Relaxed structures: LaNi5

In LaNi5, one Ni atom in 30 (8-fold site) was replaced by Mn, Pd or Pt. All runs used one cell of 36 atoms, in which the atoms and the lattice relaxed.

Mn substituting for Ni (8-fold site) in LaNi5 (P6/mmm), 1 in 30, spin-polarized, relaxed in PBEsol:
{"group": "Cmmm", "cell": {"a": 8.502, "b": 14.825, "c": 7.854}, "sites": [["La", "4k", 0, 0, 0.2502], ["La", "8n", 0, 0.3305, 0.2456], ["Mn", "2c", 0, 0.5, 0.5], ["Ni", "2b", 0, 0.5, 0], ["Ni", "4e", 0.25, 0.25, 0], ["Ni", "4f", 0.25, 0.25, 0.5], ["Ni", "4i", 0, 0.1659, 0], ["Ni", "4j", 0, 0.1674, 0.5], ["Ni", "8o", 0.1654, 0.5, 0.2498], ["Ni", "8p", 0.2493, 0.4168, 0], ["Ni", "8q", 0.2478, 0.4155, 0.5], ["Ni", "16r", 0.1673, 0.1652, 0.2503]]}

Pd substituting for Ni (8-fold site) in LaNi5 (P6/mmm), 1 in 30, spin-polarized, relaxed in PBEsol:
{"group": "Cmmm", "cell": {"a": 8.609, "b": 14.7, "c": 7.865}, "sites": [["La", "4k", 0, 0, 0.2491], ["La", "8n", 0, 0.3353, 0.2484], ["Ni", "2b", 0, 0.5, 0], ["Ni", "4e", 0.25, 0.25, 0], ["Ni", "4f", 0.25, 0.25, 0.5], ["Ni", "4i", 0, 0.1681, 0], ["Ni", "4j", 0, 0.1694, 0.5], ["Ni", "8o", 0.1799, 0.5, 0.2462], ["Ni", "8p", 0.2481, 0.0843, 0], ["Ni", "8q", 0.2407, 0.084, 0.5], ["Ni", "16r", 0.1659, 0.1688, 0.2497], ["Pd", "2c", 0, 0.5, 0.5]]}

Pt substituting for Ni (8-fold site) in LaNi5 (P6/mmm), 1 in 30, spin-polarized, relaxed in PBEsol:
{"group": "Cmmm", "cell": {"a": 8.598, "b": 14.727, "c": 7.866}, "sites": [["La", "4k", 0, 0, 0.2503], ["La", "8n", 0, 0.3347, 0.2517], ["Ni", "2c", 0, 0.5, 0.5], ["Ni", "4e", 0.25, 0.25, 0], ["Ni", "4f", 0.25, 0.25, 0.5], ["Ni", "4i", 0, 0.1688, 0], ["Ni", "4j", 0, 0.1678, 0.5], ["Ni", "8o", 0.1779, 0.5, 0.2544], ["Ni", "8p", 0.2428, 0.0844, 0], ["Ni", "8q", 0.248, 0.0842, 0.5], ["Ni", "16r", 0.1657, 0.1685, 0.2503], ["Pt", "2b", 0, 0.5, 0]]}
